Relaxed structures: CrPO5

Sheets with different numbers of (001) layers were taken from layered CrPO5, stacked as in the bulk. Indices refer to the conventional cell of the ordered crystal (P4/n). Each sheet stands free in vacuum, and its atoms and in-plane lattice relaxed.

CrPO5 (P4/n), spin-polarized, relaxed in r2SCAN+rVV10 (our DFT code) (doubtful):
{"group": "P4/n", "origin": 2, "cell": {"a": 5.863, "c": 4.433}, "sites": [["Cr", "2c", 0.25, 0.25, 0.6999], ["O", "2c", 0.25, 0.25, 0.3524], ["O", "8g", 0.0497, 0.6805, 0.2021], ["P", "2a", 0.25, 0.75, 0]]}

CrPO5 (P4/n), spin-polarized, relaxed in rVV10 (our DFT code):
{"group": "P4/n", "origin": 2, "cell": {"a": 5.927, "c": 4.55}, "sites": [["Cr", "2c", 0.25, 0.25, 0.7031], ["O", "2c", 0.25, 0.25, 0.3597], ["O", "8g", 0.0502, 0.6784, 0.1999], ["P", "2a", 0.25, 0.75, 0]]}

CrPO5 (P4/n), spin-polarized, relaxed in optPBE-vdW (VASP):
{"group": "P4/n", "origin": 2, "cell": {"a": 5.927, "c": 4.656}, "sites": [["Cr", "2c", 0.25, 0.25, 0.7101], ["O", "2c", 0.25, 0.25, 0.3732], ["O", "8g", 0.0503, 0.6806, 0.1949], ["P", "2a", 0.25, 0.75, 0]]}

A sheet of CrPO5 (P4/n), 1 layer, spin-polarized, relaxed in r2SCAN+rVV10 (our DFT code) (doubtful):
14
Lattice="5.7649 0 0 0 5.7649 0 0 0 18.8271" pbc="T T F"
O 0 2.882 6.496
Cr 0 2.882 8.027
O 5.3 1.148 8.51
O 1.734 2.418 8.51
O 4.031 3.347 8.51
O 0.465 4.617 8.51
P 0 0 9.414
P 2.882 2.882 9.414
O 1.148 0.465 10.317
O 3.347 1.734 10.317
O 2.418 4.031 10.317
O 4.617 5.3 10.317
Cr 2.882 0 10.8
O 2.882 0 12.331

A sheet of CrPO5 (P4/n), 1 layer, spin-polarized, relaxed in rVV10 (our DFT code):
14
Lattice="5.8359 0 0 0 5.8359 0 0 0 18.8271" pbc="T T F"
O 0 2.918 6.454
Cr 0 2.918 8.008
O 5.36 1.16 8.497
O 1.758 2.442 8.497
O 4.078 3.394 8.497
O 0.476 4.676 8.497
P 0 0 9.414
P 2.918 2.918 9.414
O 1.16 0.476 10.33
O 3.394 1.758 10.33
O 2.442 4.078 10.33
O 4.676 5.36 10.33
Cr 2.918 0 10.819
O 2.918 0 12.373

A sheet of CrPO5 (P4/n), 1 layer, spin-polarized, relaxed in optPBE-vdW (VASP):
14
Lattice="5.8182 0 0 0 5.8182 0 0 0 18.8271" pbc="T T F"
O 0 2.909 6.445
Cr 0 2.909 8.008
O 5.344 1.155 8.498
O 1.754 2.435 8.498
O 4.064 3.383 8.498
O 0.474 4.663 8.498
P 0 0 9.414
P 2.909 2.909 9.414
O 1.155 0.474 10.329
O 3.383 1.754 10.329
O 2.435 4.064 10.329
O 4.663 5.344 10.329
Cr 2.909 0 10.82
O 2.909 0 12.382

A sheet of CrPO5 (P4/n), 2 layers, spin-polarized, relaxed in r2SCAN+rVV10 (our DFT code):
28
Lattice="5.8191 0 0 0 5.8191 0 0 0 23.3771" pbc="T T F"
O 0 2.91 6.537
Cr 0 2.91 8.067
O 5.378 1.16 8.522
O 1.75 2.468 8.522
O 4.069 3.351 8.522
O 0.441 4.659 8.522
P 0 0 9.419
P 2.91 2.91 9.419
O 1.166 0.426 10.32
O 3.336 1.743 10.32
O 2.483 4.076 10.32
O 4.653 5.393 10.32
Cr 2.91 0 10.787
O 0 2.91 11.052
O 2.91 0 12.325
Cr 0 2.91 12.591
O 5.393 1.166 13.057
O 1.743 2.483 13.057
O 4.076 3.336 13.057
O 0.426 4.653 13.057
P 0 0 13.958
P 2.91 2.91 13.958
O 1.16 0.441 14.855
O 3.351 1.75 14.855
O 2.468 4.069 14.855
O 4.659 5.378 14.855
Cr 2.91 0 15.31
O 2.91 0 16.84

A sheet of CrPO5 (P4/n), 2 layers, spin-polarized, relaxed in rVV10 (our DFT code):
28
Lattice="5.8821 0 0 0 5.8821 0 0 0 23.3771" pbc="T T F"
O 0 2.941 6.419
Cr 0 2.941 7.973
O 5.425 1.17 8.437
O 1.771 2.484 8.437
O 4.111 3.398 8.437
O 0.457 4.712 8.437
P 0 0 9.348
P 2.941 2.941 9.348
O 1.175 0.443 10.263
O 3.384 1.766 10.263
O 2.498 4.116 10.263
O 4.707 5.439 10.263
Cr 2.941 0 10.734
O 0 2.941 11.082
O 2.941 0 12.295
Cr 0 2.941 12.643
O 5.439 1.175 13.114
O 1.766 2.498 13.114
O 4.116 3.384 13.114
O 0.443 4.707 13.114
P 0 0 14.029
P 2.941 2.941 14.029
O 1.17 0.457 14.94
O 3.398 1.771 14.94
O 2.484 4.111 14.94
O 4.712 5.425 14.94
Cr 2.941 0 15.404
O 2.941 0 16.958

A sheet of CrPO5 (P4/n), 2 layers, spin-polarized, relaxed in optPBE-vdW (VASP):
28
Lattice="5.8714 0 0 0 5.8714 0 0 0 23.3771" pbc="T T F"
O 0 2.936 6.337
Cr 0 2.936 7.9
O 5.421 1.168 8.37
O 1.767 2.485 8.37
O 4.104 3.386 8.37
O 0.451 4.703 8.37
P 0 0 9.279
P 2.936 2.936 9.279
O 1.171 0.437 10.192
O 3.373 1.765 10.192
O 2.498 4.107 10.192
O 4.7 5.434 10.192
Cr 2.936 0 10.662
O 0 2.936 11.148
O 2.936 0 12.229
Cr 0 2.936 12.715
O 5.434 1.171 13.185
O 1.765 2.498 13.185
O 4.107 3.373 13.185
O 0.437 4.7 13.185
P 0 0 14.098
P 2.936 2.936 14.098
O 1.168 0.451 15.007
O 3.386 1.767 15.007
O 2.485 4.104 15.007
O 4.703 5.421 15.007
Cr 2.936 0 15.478
O 2.936 0 17.04
